Monoclinic Al3B4N7 from first principles

The starting structure is that of BN (Fmm2), with 3/7 of the B replaced by Al in one ordered arrangement.

The geometry is from r2SCAN+rVV10 (our DFT code, 500 eV cutoff) under symmetry constraints. Single-point runs followed with the hybrid HSE06@PBE (GPAW). Values from rVV10 (our DFT code) follow a separate relaxation.

Computing times, on virtual CPUs of a shared Intel Xeon (Granite Rapids) server
Method | k-points | One run
r2SCAN+rVV10 (our DFT code) | 5×5×4 | 91 s on 1 CPU
r2SCAN+rVV10 (VASP) | 5×5×4 | not given
rVV10 (our DFT code) | 5×5×4 | 49 s on 1 CPU
GLLB-SC (GPAW) | 5×5×4 | not given
HSE06@PBE (GPAW) | 3×3×2 | not given
One run is the wall time to compute the 14-atom cell from scratch, at fixed geometry with those k-points, plus any analysis of its bands, orbitals and charges, which differs between methods.

A machine-learned potential finds that this structure, once disturbed, distorts and gains at least 113 meV per atom. In r2SCAN+rVV10, the valence edge lies off the points of symmetry and was only roughly located, which at times puts the hole mass 10% or more off.

Property | r2SCAN+rVV10 | HSE06@PBE | rVV10
Band gap (eV) | 3.38 | 4.11 | 2.76
Formation energy (eV/atom) | −1.050 | n/a | −0.982
Volume per atom (Å³) | 10.74 | n/a | 11.19
Harmonic-mean electron mass (m_e) | 0.464 | n/a | 0.470
Harmonic-mean hole mass (m_e) | 1.30 | n/a | 1.37

In r2SCAN+rVV10 the gap is indirect; the valence edge is mainly N p. GLLB-SC in the program GPAW disagrees on the band gap, giving 5.35 eV.

At 0 K, rVV10 finds it unstable, with imaginary vibration at the zone centre (down to 112i cm⁻¹).

The crystal is monoclinic, Cm (No. 8), with a = 7.317 Å, b = 6.492 Å, c = 7.286 Å, β = 119.6°. Its sites are B 2a (0.575, 0, 0.712), 2a (0.431, 0, 0.293), 2a (0.852, 0, 0.567), 2a (0.285, 0, 0.856); N 2a (0.619, 0, 0.523), 2a (0.054, 0, 0.774), 2a (0.436, 0, 0.090), 2a (0.884, 0, 0.391), 2a (0.370, 0, 0.708), 2a (0.751, 0, 0.921), 2a (0.220, 0, 0.257); Al 2a (0.692, 0, 0.126), 2a (0.149, 0, 0.455), 2a (0.016, 0, 0.993).